Relaxed structures: CaInSn

Hydrostatic pressure was applied to CaInSn. The atoms and the lattice relaxed at each pressure.

CaInSn (P63/mmc), unstable to distortion according to a learned potential, relaxed in r2SCAN (our DFT code):
{"group": "P6_3/mmc", "cell": {"a": 5.171, "c": 6.983}, "sites": [["Ca", "2a", 0, 0, 0], ["In", "2c", "1/3", "2/3", 0.25], ["Sn", "2d", "1/3", "2/3", 0.75]]}

CaInSn (P63/mmc), unstable to distortion according to a learned potential, relaxed in PBEsol (VASP):
{"group": "P6_3/mmc", "cell": {"a": 5.137, "c": 6.859}, "sites": [["Ca", "2a", 0, 0, 0], ["In", "2c", "1/3", "2/3", 0.25], ["Sn", "2d", "1/3", "2/3", 0.75]]}

CaInSn (P63/mmc), unstable to distortion according to a learned potential, relaxed in r2SCAN+SOC (our DFT code):
{"group": "P6_3/mmc", "cell": {"a": 5.17, "c": 6.978}, "sites": [["Ca", "2a", 0, 0, 0], ["In", "2c", "1/3", "2/3", 0.25], ["Sn", "2d", "1/3", "2/3", 0.75]]}

CaInSn (P63/mmc), unstable to distortion according to a learned potential, relaxed in HSE06 (our DFT code):
{"group": "P6_3/mmc", "cell": {"a": 5.235, "c": 6.826}, "sites": [["Ca", "2a", 0, 0, 0], ["In", "2c", "1/3", "2/3", 0.25], ["Sn", "2d", "1/3", "2/3", 0.75]]}

CaInSn (P63/mmc), unstable to distortion according to a learned potential, relaxed in HISS (our DFT code):
{"group": "P6_3/mmc", "cell": {"a": 5.216, "c": 6.829}, "sites": [["Ca", "2a", 0, 0, 0], ["In", "2c", "1/3", "2/3", 0.25], ["Sn", "2d", "1/3", "2/3", 0.75]]}

CaInSn (P63/mmc), at 0.5 GPa, relaxed in r2SCAN (our DFT code):
{"group": "P6_3/mmc", "cell": {"a": 5.156, "c": 6.943}, "sites": [["Ca", "2a", 0, 0, 0], ["In", "2c", "1/3", "2/3", 0.25], ["Sn", "2d", "1/3", "2/3", 0.75]]}

CaInSn (P63/mmc), at 0.5 GPa, relaxed in PBEsol (VASP):
{"group": "P6_3/mmc", "cell": {"a": 5.122, "c": 6.824}, "sites": [["Ca", "2a", 0, 0, 0], ["In", "2c", "1/3", "2/3", 0.25], ["Sn", "2d", "1/3", "2/3", 0.75]]}

CaInSn (P63/mmc), at 0.5 GPa, relaxed in r2SCAN+SOC (our DFT code):
{"group": "P6_3/mmc", "cell": {"a": 5.154, "c": 6.94}, "sites": [["Ca", "2a", 0, 0, 0], ["In", "2c", "1/3", "2/3", 0.25], ["Sn", "2d", "1/3", "2/3", 0.75]]}

CaInSn (P63/mmc), at 0.5 GPa, relaxed in HSE06 (our DFT code):
{"group": "P6_3/mmc", "cell": {"a": 5.219, "c": 6.786}, "sites": [["Ca", "2a", 0, 0, 0], ["In", "2c", "1/3", "2/3", 0.25], ["Sn", "2d", "1/3", "2/3", 0.75]]}

CaInSn (P63/mmc), at 0.5 GPa, relaxed in HISS (our DFT code):
{"group": "P6_3/mmc", "cell": {"a": 5.2, "c": 6.793}, "sites": [["Ca", "2a", 0, 0, 0], ["In", "2c", "1/3", "2/3", 0.25], ["Sn", "2d", "1/3", "2/3", 0.75]]}

CaInSn (P63/mmc), at 1 GPa, relaxed in r2SCAN (our DFT code):
{"group": "P6_3/mmc", "cell": {"a": 5.141, "c": 6.907}, "sites": [["Ca", "2a", 0, 0, 0], ["In", "2c", "1/3", "2/3", 0.25], ["Sn", "2d", "1/3", "2/3", 0.75]]}

CaInSn (P63/mmc), at 1 GPa, relaxed in PBEsol (VASP):
{"group": "P6_3/mmc", "cell": {"a": 5.106, "c": 6.792}, "sites": [["Ca", "2a", 0, 0, 0], ["In", "2c", "1/3", "2/3", 0.25], ["Sn", "2d", "1/3", "2/3", 0.75]]}

CaInSn (P63/mmc), at 1 GPa, relaxed in r2SCAN+SOC (our DFT code):
{"group": "P6_3/mmc", "cell": {"a": 5.139, "c": 6.903}, "sites": [["Ca", "2a", 0, 0, 0], ["In", "2c", "1/3", "2/3", 0.25], ["Sn", "2d", "1/3", "2/3", 0.75]]}

CaInSn (P63/mmc), at 1 GPa, relaxed in HSE06 (our DFT code):
{"group": "P6_3/mmc", "cell": {"a": 5.204, "c": 6.748}, "sites": [["Ca", "2a", 0, 0, 0], ["In", "2c", "1/3", "2/3", 0.25], ["Sn", "2d", "1/3", "2/3", 0.75]]}

CaInSn (P63/mmc), at 1 GPa, relaxed in HISS (our DFT code):
{"group": "P6_3/mmc", "cell": {"a": 5.185, "c": 6.757}, "sites": [["Ca", "2a", 0, 0, 0], ["In", "2c", "1/3", "2/3", 0.25], ["Sn", "2d", "1/3", "2/3", 0.75]]}

CaInSn (P63/mmc), at 1.5 GPa, relaxed in r2SCAN (our DFT code):
{"group": "P6_3/mmc", "cell": {"a": 5.127, "c": 6.873}, "sites": [["Ca", "2a", 0, 0, 0], ["In", "2c", "1/3", "2/3", 0.25], ["Sn", "2d", "1/3", "2/3", 0.75]]}

CaInSn (P63/mmc), at 1.5 GPa, relaxed in PBEsol (VASP):
{"group": "P6_3/mmc", "cell": {"a": 5.092, "c": 6.761}, "sites": [["Ca", "2a", 0, 0, 0], ["In", "2c", "1/3", "2/3", 0.25], ["Sn", "2d", "1/3", "2/3", 0.75]]}

CaInSn (P63/mmc), at 1.5 GPa, relaxed in r2SCAN+SOC (our DFT code):
{"group": "P6_3/mmc", "cell": {"a": 5.125, "c": 6.869}, "sites": [["Ca", "2a", 0, 0, 0], ["In", "2c", "1/3", "2/3", 0.25], ["Sn", "2d", "1/3", "2/3", 0.75]]}

CaInSn (P63/mmc), at 1.5 GPa, relaxed in HSE06 (our DFT code):
{"group": "P6_3/mmc", "cell": {"a": 5.19, "c": 6.714}, "sites": [["Ca", "2a", 0, 0, 0], ["In", "2c", "1/3", "2/3", 0.25], ["Sn", "2d", "1/3", "2/3", 0.75]]}

CaInSn (P63/mmc), at 1.5 GPa, relaxed in HISS (our DFT code):
{"group": "P6_3/mmc", "cell": {"a": 5.171, "c": 6.724}, "sites": [["Ca", "2a", 0, 0, 0], ["In", "2c", "1/3", "2/3", 0.25], ["Sn", "2d", "1/3", "2/3", 0.75]]}

CaInSn (P63/mmc), at 2 GPa, relaxed in r2SCAN (our DFT code):
{"group": "P6_3/mmc", "cell": {"a": 5.113, "c": 6.84}, "sites": [["Ca", "2a", 0, 0, 0], ["In", "2c", "1/3", "2/3", 0.25], ["Sn", "2d", "1/3", "2/3", 0.75]]}

CaInSn (P63/mmc), at 2 GPa, relaxed in PBEsol (VASP):
{"group": "P6_3/mmc", "cell": {"a": 5.078, "c": 6.731}, "sites": [["Ca", "2a", 0, 0, 0], ["In", "2c", "1/3", "2/3", 0.25], ["Sn", "2d", "1/3", "2/3", 0.75]]}

CaInSn (P63/mmc), at 2 GPa, relaxed in r2SCAN+SOC (our DFT code):
{"group": "P6_3/mmc", "cell": {"a": 5.112, "c": 6.837}, "sites": [["Ca", "2a", 0, 0, 0], ["In", "2c", "1/3", "2/3", 0.25], ["Sn", "2d", "1/3", "2/3", 0.75]]}

CaInSn (P63/mmc), at 2 GPa, relaxed in HSE06 (our DFT code):
{"group": "P6_3/mmc", "cell": {"a": 5.176, "c": 6.683}, "sites": [["Ca", "2a", 0, 0, 0], ["In", "2c", "1/3", "2/3", 0.25], ["Sn", "2d", "1/3", "2/3", 0.75]]}

CaInSn (P63/mmc), at 2 GPa, relaxed in HISS (our DFT code):
{"group": "P6_3/mmc", "cell": {"a": 5.158, "c": 6.692}, "sites": [["Ca", "2a", 0, 0, 0], ["In", "2c", "1/3", "2/3", 0.25], ["Sn", "2d", "1/3", "2/3", 0.75]]}
